Magnetic moments of EuHfS3 (Pnma)

The starting structure is Materials Project mp-1190059.

Method
VASP relaxed the atoms and the lattice in PBE+U, with PBE PAW potentials (S, Eu, Hf_pv), a 520 eV cutoff, Gaussian smearing of 0.05 eV, U = 6 eV on Eu f and 3×3×4 k-points along the computed cell's own vectors. The spins are collinear and spin–orbit coupling is left out, so no moment has an orbital part. An atom's moment is the part within a sphere round it, so the atoms' moments needn't add up to the cell's. In a test, a search of spin orders like the one below ended with antiparallel spins for three in four known antiferromagnets, and with parallel ones for seven in eight ferromagnets.

Computing times, on virtual CPUs of a shared Intel Xeon server
Method | k-points | Work | Runs | Total CPU time
PBE+U (VASP) | 3×3×4 | 1 cell of 20 atoms, relaxed | 5 | 20 h
A total includes any relaxation, mostly from another method's geometry, and further runs for band edges, spin states, other properties or references, whose cells and meshes can differ.

The PBE+U formation energy is against the pure elements, each relaxed by the same method. It includes the fitted corrections of Wang et al. (2021) that the Materials Project uses: −0.503 eV for each S. In a test on known compounds, such values lay typically 0.05 eV per atom from measured enthalpies, and over 0.18 in one case of ten. It doesn't show whether the crystal is stable against other compounds.

Results
Net spin moment of the 20-atom cell: PBE+U gives 28.00 μB
Formation energy: PBE+U gives −2.104 eV/atom
Volume: PBE+U gives 23.15 Å³ per atom

In PBE+U the state given has parallel spins, and a gap at the computed k-points. Its spins started with sizes of 7 μB on Eu. The crystal was first relaxed from a start with parallel spins, and two other patterns of signs were then tried at that geometry. The first state is the one given. The nearest other had antiparallel spins that cancel, and lay within 1 meV per atom of Eu of it, above or below. So small a difference leaves the true order open. The relaxation kept the symmetry of the atoms and their starting spins. Any distortions of under 0.02 Å were then averaged out.

Structure
The crystal is orthorhombic (Pnma). Its 20-atom cell in POSCAR format:
EuHfS3
1.0
7.1025 0 0
0 9.726 0
0 0 6.7035
S Eu Hf
12 4 4
Direct
0.481 0.25 0.9007
0.981 0.25 0.5993
0.519 0.75 0.0993
0.019 0.75 0.4007
0.6964 0.9495 0.6915
0.1964 0.5505 0.8085
0.3036 0.4495 0.3085
0.8036 0.0505 0.1915
0.3036 0.0505 0.3085
0.8036 0.4495 0.1915
0.6964 0.5505 0.6915
0.1964 0.9495 0.8085
0.5826 0.25 0.4734
0.0826 0.25 0.0266
0.4174 0.75 0.5266
0.9174 0.75 0.9734
0.5 0 0
0 0.5 0.5
0.5 0.5 0
0 0 0.5

Spin moments in μB, in the same order of atoms:
PBE+U: −0.02 −0.02 −0.02 −0.02 −0.02 −0.02 −0.02 −0.02 −0.02 −0.02 −0.02 −0.02 6.72 6.72 6.72 6.72 0.01 0.01 0.01 0.01